Relaxed structures: NiTiO3

Films of NiTiO3 with (0001) faces were cut to different thicknesses. Each has the bulk's composition, and bare surfaces. The in-plane lattice was held at the bulk's, and all atoms relaxed.

The (0001) surface of NiTiO3 (R-3), 9.0 Å film, relaxed in PBEsol (Quantum ESPRESSO):
20
Lattice="5.0055 0 0 -2.5028 4.3349 0 0 0 21.4271" pbc="T T F"
Ni 0 2.89 7.14
O 3.454 0.055 7.364
O 0.823 1.317 7.364
O 3.231 2.964 7.364
Ti 2.503 1.445 8.12
Ni 0 0 8.484
O 1.768 0.112 9.615
O 4.025 1.476 9.615
O 1.715 2.748 9.615
Ti 0 2.89 10.344
Ti 2.503 1.445 11.083
O 0.787 1.587 11.812
O -1.522 2.859 11.812
O 0.734 4.223 11.812
Ni 0 0 12.943
Ti 0 2.89 13.307
O -0.729 1.371 14.063
O 1.679 3.018 14.063
O -0.951 4.28 14.063
Ni 2.503 1.445 14.287

The (0001) surface of NiTiO3 (R-3), 13.6 Å film, spin-polarized, relaxed in PBEsol (Quantum ESPRESSO):
30
Lattice="5.0055 0 0 -2.5028 4.3349 0 0 0 25.9466" pbc="T T F"
O 0.786 1.394 7.248
O -1.688 2.957 7.248
O 0.902 4.319 7.248
Ti 2.503 1.445 7.754
Ni 0 2.89 8.138
Ni 0 0 8.341
O 1.823 0.012 9.523
O 4.084 1.573 9.523
O 1.601 2.75 9.523
Ti 2.503 1.445 10.587
Ti 0 2.89 10.86
O 3.237 0.038 11.799
O 0.917 1.512 11.799
O 3.354 2.785 11.799
Ni 0 0 12.743
Ni 2.503 1.445 13.204
O -0.735 1.407 14.147
O 1.651 2.995 14.147
O -0.917 4.267 14.147
Ti 0 2.89 15.087
Ti 0 0 15.36
O 0.68 1.433 16.424
O -1.601 3.029 16.424
O 0.921 4.207 16.424
Ni 2.503 1.445 17.606
Ni 0 2.89 17.808
Ti 0 0 18.193
O 1.717 0.051 18.699
O 4.103 1.461 18.699
O 1.688 2.823 18.699

The (0001) surface of NiTiO3 (R-3), 18.1 Å film, spin-polarized, relaxed in PBEsol (Quantum ESPRESSO):
40
Lattice="5.0055 0 0 -2.5028 4.3349 0 0 0 30.4661" pbc="T T F"
O 0.787 1.394 7.253
O -1.689 2.956 7.253
O 0.902 4.319 7.253
Ti 2.503 1.445 7.762
Ni 0 2.89 8.142
Ni 0 0 8.346
O 1.823 0.012 9.526
O 4.083 1.572 9.526
O 1.602 2.75 9.526
Ti 2.503 1.445 10.599
Ti 0 2.89 10.85
O 3.235 0.034 11.803
O 0.915 1.517 11.803
O 3.359 2.784 11.803
Ni 0 0 12.778
Ni 2.503 1.445 13.212
O -0.736 1.351 14.135
O 1.701 3.021 14.135
O -0.964 4.297 14.135
Ti 0 2.89 14.913
Ti 0 0 15.553
O 0.736 1.539 16.331
O -1.539 2.928 16.331
O 0.802 4.203 16.331
Ni 2.503 1.445 17.254
Ni 0 2.89 17.688
O 1.647 0.106 18.663
O 4.091 1.373 18.663
O 1.771 2.856 18.663
Ti 0 0 19.616
Ti 2.503 1.445 19.867
O 3.403 0.14 20.94
O 0.922 1.317 20.94
O 3.183 2.878 20.94
Ni 0 2.89 22.12
Ni 0 0 22.324
Ti 2.503 1.445 22.704
O -0.787 1.496 23.213
O 1.601 2.906 23.213
O -0.814 4.268 23.213
